Computed properties of Li2Ba2BiAs (P-6m2)

Li2Ba2BiAs was built from Li2Ba2PAs (P-6m2) by replacing P by Bi.

Structure relaxed by r2SCAN in the program VASP. Also run on that structure: the hybrid HSE06 (VASP).

Computing times, on virtual CPUs of a shared AMD EPYC server
Method | k-points | One run
r2SCAN (VASP) | 7×7×3 | not given
MS2 (GPAW) | 7×7×3 | 92 s on 2 CPUs
SCAN+rVV10 (VASP) | 7×7×3 | not given
HSE06 (VASP) | 4×4×2 | not given
B1WC (VASP) | 4×4×2 | not given
One run is the wall time to compute the 6-atom cell from scratch, at fixed geometry with those k-points, plus any analysis of its bands, orbitals and charges, which differs between methods.

Spin-orbit coupling is left out of the properties listed below, though the crystal holds Bi. For the thermal conductivity, force constants were fitted to randomly displaced supercells, with k-meshes of their own, for the phonons' Boltzmann equation with three-phonon, four-phonon and isotope scattering. The crystal is perfect, ordered and at its 0 K volume, and conduction and scattering by electrons are left out. With r2SCAN or PBEsol, half of about 90 measured crystals came within a fifth and nine in ten within a factor of 2, not counting the softest and most anharmonic, for which no value is given. Where no program gave Born charges under r2SCAN, PBEsol's were used, which in eleven tests changed a value by up to 4%. A random alloy can conduct several times less than an ordered one, and tens of times less if its masses differ widely. A learned potential lacks long-range dipole forces, and is typically 10 to 25% from DFT.

The crystal is hexagonal (P-6m2). Its primitive cell in JSON:
{"lattice_angstrom": [[4.8138, 0.0, 0.0], [-2.4069, 4.1688, 0.0], [0.0, 0.0, 9.0769]], "species": ["Li", "Li", "Bi", "As", "Ba", "Ba"], "fractional": [[0.0, 0.0, 0.0], [0.3333, 0.6667, 0.5], [0.3333, 0.6667, 0.0], [0.0, 0.0, 0.5], [0.6667, 0.3333, 0.2622], [0.6667, 0.3333, 0.7378]]}

Property | r2SCAN | HSE06
Band gap (eV) | 1.03 | 1.18
Formation energy (eV/atom) | −1.096 | n/a
Volume per atom (Å³) | 30.36 | n/a
Mean lattice thermal conductivity at 300 K (W/(m K)) | 1.68 | n/a

In r2SCAN the valence edge is mainly Bi p; the conduction edge is mainly Ba d. Local-orbital PBEsol+D3(BJ) in the program PySCF disagrees on the band gap, giving 0.47 eV. LDA in the program GPAW disagrees on the band gap, giving 0.53 eV.

At 0 K, PBEsol in the program VASP finds no imaginary vibration at the zone centre.